Relaxed structures: W4Mo4Cr

Films of W4Mo4Cr with (010) faces were cut to different thicknesses. Each has the bulk's composition, and bare surfaces. Indices refer to the conventional cell of the ordered crystal (Fmmm). The in-plane lattice was held at the bulk's, and all atoms relaxed.

The (010) surface of W4Mo4Cr (Fmmm), 4.7 Å film, relaxed in r2SCAN:
9
Lattice="7.0068 0.0021 0 -1.4011 4.2016 0 0 0 16.0988" pbc="T T F"
W 0 0 6.61
Mo 4.575 1.526 6.577
Mo 1.031 2.678 6.577
W 2.098 0.7 8.049
Cr -0.701 2.101 8.049
W 3.507 3.504 8.049
W 0 0 9.489
Mo 4.575 1.526 9.522
Mo 1.031 2.678 9.522

The (010) surface of W4Mo4Cr (Fmmm), 4.7 Å film, relaxed in PBEsol:
9
Lattice="6.9645 0 0 -1.3939 4.18 0 0 0 16.0988" pbc="T T F"
W 0 0 6.622
Mo 4.537 1.513 6.588
Mo 1.033 2.667 6.588
W 2.114 0.705 8.049
Cr -0.697 2.09 8.049
W 3.457 3.475 8.049
W 0 0 9.477
Mo 4.537 1.513 9.51
Mo 1.033 2.667 9.51

The (010) surface of W4Mo4Cr (Fmmm), 14.0 Å film, relaxed in r2SCAN:
27
Lattice="7.0068 0.0021 0 -1.4011 4.2016 0 0 0 25.4325" pbc="T T F"
W 0 0 6.562
Mo 4.659 1.554 6.559
Mo 0.947 2.65 6.559
W 2.077 0.693 7.986
W 3.528 3.511 7.986
Cr -0.701 2.101 8.111
W 0 0 9.585
Mo 4.209 1.404 9.586
Mo 1.396 2.8 9.586
Mo 2.089 0.696 11.153
W -0.701 2.101 11.179
Mo 3.517 3.507 11.153
Cr 0 0 12.716
W 4.197 1.399 12.716
W 1.409 2.804 12.716
Mo 2.089 0.696 14.279
W -0.701 2.101 14.253
Mo 3.517 3.507 14.279
W 0 0 15.848
Mo 4.209 1.404 15.846
Mo 1.396 2.8 15.846
Cr -0.701 2.101 17.321
W 2.077 0.693 17.446
W 3.528 3.511 17.446
W 0 0 18.871
Mo 4.659 1.554 18.874
Mo 0.947 2.65 18.874

The (010) surface of W4Mo4Cr (Fmmm), 14.0 Å film, relaxed in PBEsol:
27
Lattice="6.9645 0 0 -1.3939 4.18 0 0 0 25.4325" pbc="T T F"
W 0 0 6.596
Mo 4.618 1.54 6.599
Mo 0.953 2.64 6.599
W 2.077 0.693 8.013
W 3.494 3.487 8.013
Cr -0.697 2.09 8.136
W 0 0 9.602
Mo 4.185 1.395 9.607
Mo 1.386 2.785 9.607
Mo 2.077 0.693 11.162
W -0.697 2.09 11.187
Mo 3.493 3.487 11.162
Cr 0 0 12.716
W 4.171 1.391 12.716
W 1.399 2.789 12.716
W -0.697 2.09 14.245
Mo 2.077 0.693 14.27
Mo 3.493 3.487 14.27
W 0 0 15.83
Mo 4.185 1.395 15.826
Mo 1.386 2.785 15.826
Cr -0.697 2.09 17.297
W 2.077 0.693 17.42
W 3.494 3.487 17.42
W 0 0 18.836
Mo 4.618 1.54 18.834
Mo 0.953 2.64 18.834

The (010) surface of W4Mo4Cr (Fmmm), 18.7 Å film, relaxed in r2SCAN:
36
Lattice="7.0068 0.0021 0 -1.4011 4.2016 0 0 0 30.0993" pbc="T T F"
W 0 0 6.54
Mo 4.667 1.556 6.543
Mo 0.938 2.647 6.543
W 2.081 0.694 7.968
W 3.525 3.51 7.968
Cr -0.701 2.101 8.105
W 0 0 9.569
Mo 4.213 1.405 9.57
Mo 1.393 2.799 9.57
Mo 2.089 0.697 11.127
Mo 3.517 3.507 11.127
W -0.701 2.101 11.166
Cr 0 0 12.702
W 4.203 1.402 12.704
W 1.402 2.802 12.704
Mo 2.077 0.693 14.256
W -0.701 2.101 14.253
Mo 3.529 3.511 14.256
W 0 0 15.846
Mo 4.23 1.41 15.843
Mo 1.376 2.793 15.843
W 2.103 0.701 17.395
Cr -0.701 2.101 17.398
W 3.503 3.502 17.395
W 0 0 18.933
Mo 4.217 1.406 18.972
Mo 1.388 2.797 18.972
Mo 2.094 0.698 20.529
W -0.701 2.101 20.53
Mo 3.512 3.506 20.529
Cr 0 0 21.994
W 4.226 1.409 22.131
W 1.38 2.795 22.131
Mo 1.639 0.547 23.557
W -0.701 2.101 23.559
Mo 3.967 3.657 23.557

The (010) surface of W4Mo4Cr (Fmmm), 18.7 Å film, relaxed in PBEsol:
36
Lattice="6.9645 0 0 -1.3939 4.18 0 0 0 30.0993" pbc="T T F"
W 0 0 6.589
Mo 4.629 1.544 6.598
Mo 0.942 2.636 6.598
W 2.081 0.694 8.009
W 3.49 3.486 8.009
Cr -0.697 2.09 8.148
W 0 0 9.602
Mo 4.187 1.396 9.605
Mo 1.383 2.784 9.605
Mo 2.078 0.693 11.151
W -0.697 2.09 11.188
Mo 3.492 3.487 11.151
Cr 0 0 12.714
W 4.177 1.393 12.718
W 1.393 2.787 12.718
Mo 2.066 0.689 14.262
W -0.697 2.09 14.26
Mo 3.505 3.491 14.262
W 0 0 15.839
Mo 4.202 1.401 15.838
Mo 1.369 2.779 15.838
W 2.09 0.697 17.381
Cr -0.697 2.09 17.385
W 3.481 3.483 17.381
W 0 0 18.911
Mo 4.189 1.397 18.948
Mo 1.381 2.783 18.948
Mo 2.08 0.694 20.494
W -0.697 2.09 20.498
Mo 3.49 3.486 20.494
Cr 0 0 21.951
W 4.187 1.396 22.09
W 1.384 2.784 22.09
Mo 1.638 0.546 23.502
W -0.697 2.09 23.511
Mo 3.932 3.634 23.502
